Monoclinic Cd2SnPbAs2Sb2 from first principles

This crystal was derived from CdSnAsSb (I212121) by replacing 50% of the Sn by Pb in an ordered pattern.

How was it computed?
r2SCAN: meta-GGA DFT (VASP), gave the structure
PBEsol: plane-wave DFT (VASP), relaxed for itself
PET-MAD-S 1.6: machine-learned potential, relaxed for itself

Computing times, on virtual CPUs of a shared Intel Xeon server
Method | k-points | One run
r2SCAN (VASP) | 9×9×9 | not given
r2SCAN (GPAW) | 9×9×9 | 28 min on 8 CPUs
PBEsol (VASP) | 9×9×9 | not given
TM (VASP) | 9×9×9 | not given
revTPSS (VASP) | 9×9×9 | not given
PET-MAD-S 1.6 | n/a | under 1 s on 1 CPU
One run is the wall time to compute the 8-atom cell from scratch, at fixed geometry with those k-points, plus any analysis of its bands, orbitals and charges, which differs between methods.

The density of states is a broadened average over interpolated bands, and can be 20% or more from the value at the Fermi level itself.

What does the calculation predict?
Method | Formation energy (eV/atom) | Volume per atom (Å³) | Bulk modulus (GPa) | Density of states within 0.4 eV of E_F (states/eV per atom)
r2SCAN | −0.073 | 32.40 | n/a | 0.12
PBEsol | 0.043 | 31.79 | n/a | 0.16
PET-MAD-S 1.6 | −0.066 | 32.24 | 46 | n/a

It has no band gap in r2SCAN, and the states at the Fermi level are mainly Sb p and As p.

What is known of its stability?
At 0 K, PET-MAD-S 1.6 finds no imaginary vibration in a supercell of 64 atoms.

Where are the atoms?
Monoclinic, C2 (No. 5), with a = 9.005 Å, b = 12.721 Å, c = 6.350 Å, β = 134.5°
As 4c (0.246, 0.2525, 0.002)
Cd 2b (0, 0.6400, 1/2), 2a (0, 0.8637, 0)
Pb 2b (0, 0.1289, 1/2)
Sn 2a (0, 0.3684, 0)
Sb 4c (0.241, 0.4970, 0.505)